Relaxed structures: GaAlP2

Hydrostatic pressure was applied to GaAlP2. The atoms and the lattice relaxed at each pressure.

GaAlP2 (C2/m), relaxed in r2SCAN+D3(BJ) (our DFT code):
{"group": "C2/m", "cell": {"a": 13.038, "b": 3.834, "c": 6.639, "beta": 99.79}, "sites": [["Al", "4i", 0.1502, 0, 0.7172], ["Ga", "4i", 0.1552, 0.5, 0.217], ["P", "4i", 0.0857, 0, 0.0303], ["P", "4i", 0.086, 0.5, 0.5262]]}

GaAlP2 (C2/m), relaxed in r2SCAN-L (VASP):
{"group": "C2/m", "cell": {"a": 13.076, "b": 3.845, "c": 6.657, "beta": 99.74}, "sites": [["Al", "4i", 0.1495, 0, 0.7165], ["Ga", "4i", 0.1562, 0.5, 0.2164], ["P", "4i", 0.0856, 0, 0.0293], ["P", "4i", 0.086, 0.5, 0.5263]]}

GaAlP2 (C2/m), at 0.5 GPa, relaxed in r2SCAN (our DFT code):
{"group": "C2/m", "cell": {"a": 13.068, "b": 3.845, "c": 6.657, "beta": 99.79}, "sites": [["Al", "4i", 0.15, 0, 0.7172], ["Ga", "4i", 0.1552, 0.5, 0.217], ["P", "4i", 0.0857, 0, 0.0303], ["P", "4i", 0.086, 0.5, 0.5263]]}

GaAlP2 (C2/m), at 0.5 GPa, relaxed in PBEsol (our DFT code):
{"group": "C2/m", "cell": {"a": 13.047, "b": 3.832, "c": 6.635, "beta": 99.78}, "sites": [["Al", "4i", 0.1506, 0, 0.7173], ["Ga", "4i", 0.1548, 0.5, 0.2169], ["P", "4i", 0.0858, 0, 0.0305], ["P", "4i", 0.0861, 0.5, 0.526]]}

GaAlP2 (C2/m), at 0.5 GPa, relaxed in r2SCAN-L (VASP):
{"group": "C2/m", "cell": {"a": 13.05, "b": 3.837, "c": 6.642, "beta": 99.73}, "sites": [["Al", "4i", 0.1496, 0, 0.7166], ["Ga", "4i", 0.1561, 0.5, 0.2165], ["P", "4i", 0.0856, 0, 0.0294], ["P", "4i", 0.086, 0.5, 0.5264]]}

GaAlP2 (C2/m), at 1 GPa, relaxed in r2SCAN (our DFT code):
{"group": "C2/m", "cell": {"a": 13.044, "b": 3.837, "c": 6.643, "beta": 99.79}, "sites": [["Al", "4i", 0.1501, 0, 0.7172], ["Ga", "4i", 0.1552, 0.5, 0.217], ["P", "4i", 0.0857, 0, 0.0303], ["P", "4i", 0.086, 0.5, 0.5262]]}

GaAlP2 (C2/m), at 1 GPa, relaxed in PBEsol (our DFT code):
{"group": "C2/m", "cell": {"a": 13.023, "b": 3.824, "c": 6.621, "beta": 99.78}, "sites": [["Al", "4i", 0.1507, 0, 0.7173], ["Ga", "4i", 0.1548, 0.5, 0.2168], ["P", "4i", 0.0858, 0, 0.0305], ["P", "4i", 0.0861, 0.5, 0.5259]]}

GaAlP2 (C2/m), at 1 GPa, relaxed in r2SCAN-L (VASP):
{"group": "C2/m", "cell": {"a": 13.027, "b": 3.828, "c": 6.627, "beta": 99.73}, "sites": [["Al", "4i", 0.1497, 0, 0.7167], ["Ga", "4i", 0.1562, 0.5, 0.2166], ["P", "4i", 0.0857, 0, 0.0294], ["P", "4i", 0.086, 0.5, 0.5264]]}

GaAlP2 (C2/m), at 2 GPa, relaxed in r2SCAN (our DFT code):
{"group": "C2/m", "cell": {"a": 13.0, "b": 3.821, "c": 6.616, "beta": 99.79}, "sites": [["Al", "4i", 0.1503, 0, 0.7172], ["Ga", "4i", 0.1552, 0.5, 0.217], ["P", "4i", 0.0858, 0, 0.0304], ["P", "4i", 0.0861, 0.5, 0.5262]]}

GaAlP2 (C2/m), at 2 GPa, relaxed in PBEsol (our DFT code):
{"group": "C2/m", "cell": {"a": 12.977, "b": 3.808, "c": 6.593, "beta": 99.77}, "sites": [["Al", "4i", 0.1509, 0, 0.7174], ["Ga", "4i", 0.1549, 0.5, 0.2168], ["P", "4i", 0.0859, 0, 0.0306], ["P", "4i", 0.0861, 0.5, 0.5259]]}

GaAlP2 (C2/m), at 2 GPa, relaxed in r2SCAN+D3(BJ) (our DFT code):
{"group": "C2/m", "cell": {"a": 12.949, "b": 3.804, "c": 6.586, "beta": 99.78}, "sites": [["Al", "4i", 0.1506, 0, 0.7173], ["Ga", "4i", 0.1553, 0.5, 0.217], ["P", "4i", 0.0858, 0, 0.0304], ["P", "4i", 0.0861, 0.5, 0.5261]]}

GaAlP2 (C2/m), at 2 GPa, relaxed in r2SCAN-L (VASP):
{"group": "C2/m", "cell": {"a": 12.982, "b": 3.812, "c": 6.6, "beta": 99.73}, "sites": [["Al", "4i", 0.1498, 0, 0.7168], ["Ga", "4i", 0.1562, 0.5, 0.2167], ["P", "4i", 0.0857, 0, 0.0295], ["P", "4i", 0.0861, 0.5, 0.5264]]}
